Pd8Cd7AuBi2 (C2)

This crystal was derived from Pd4Au4Bi (I4/mmm) by replacing 87.5% of the Au by Cd in an ordered pattern.

PBEsol: plane-wave DFT, gave the structure
HSE06: hybrid DFT, at the PBEsol geometry
MACE-MPA-0: machine-learned potential, relaxed for itself
r2SCAN: meta-GGA DFT, relaxed for itself

Computing times, on virtual CPUs of a shared AMD EPYC server
Method | k-points | One run
PBEsol | 8×8×6 | 7.8 min on 4 CPUs
r2SCAN | 8×8×6 | 3.1 min on 4 CPUs
HSE06 | 8×8×6 | 3.6 min on 16 CPUs
HISS | 8×8×6 | 3.8 min on 16 CPUs
MACE-MPA-0 | n/a | under 1 s on 1 CPU
One run is the wall time to compute the 18-atom cell from scratch, at fixed geometry with those k-points, plus any analysis of its bands, orbitals and charges, which differs between methods.

HSE06 tends to make a metal's bands too wide and its moments too large, so a GGA is often nearer to measurement. The density of states is a broadened average over interpolated bands, and can be 20% or more from the value at the Fermi level itself.

data_Pd8Cd7AuBi2
_symmetry_space_group_name_H-M 'C2'
_symmetry_Int_Tables_number 5
_cell_length_a 9.974
_cell_length_b 9.053
_cell_length_c 7.618
_cell_angle_alpha 90
_cell_angle_beta 112.4
_cell_angle_gamma 90
loop_
_atom_site_label
_atom_site_fract_x
_atom_site_fract_y
_atom_site_fract_z
Pd1 0.3255 0.3302 0.1611
Pd2 0.33 0.3279 0.6661
Pd3 0.1679 0.1751 0.3351
Pd4 0.3306 0.6708 0.1669
Cd1 0.3273 0.0033 0.1683
Cd2 0.3276 0.0037 0.6593
Cd3 0 0.3331 0
Cd4 0 0.3263 0.5
Cd5 0 0.6715 0
Au1 0 0.6577 0.5
Bi1 0 0.0021 0
Bi2 0 0.9872 0.5

At 0 K, MACE-MPA-0 finds a vibration that is very soft or unstable. Its PBEsol energy of mixing from Pd4Au4Bi and Pd4Cd4Bi in the I4/mmm structure is −14 meV/atom.

Method | Formation energy (eV/atom) | Volume per atom (Å³) | Density of states within 0.4 eV of E_F (states/eV per atom)
PBEsol | −0.246 | 17.67 | 0.38
HSE06 | n/a | n/a | 0.30
MACE-MPA-0 | −0.262 | 18.82 | n/a
r2SCAN | −0.259 | 18.19 | 0.36

It has no band gap in PBEsol. It has none in HSE06 or HISS either.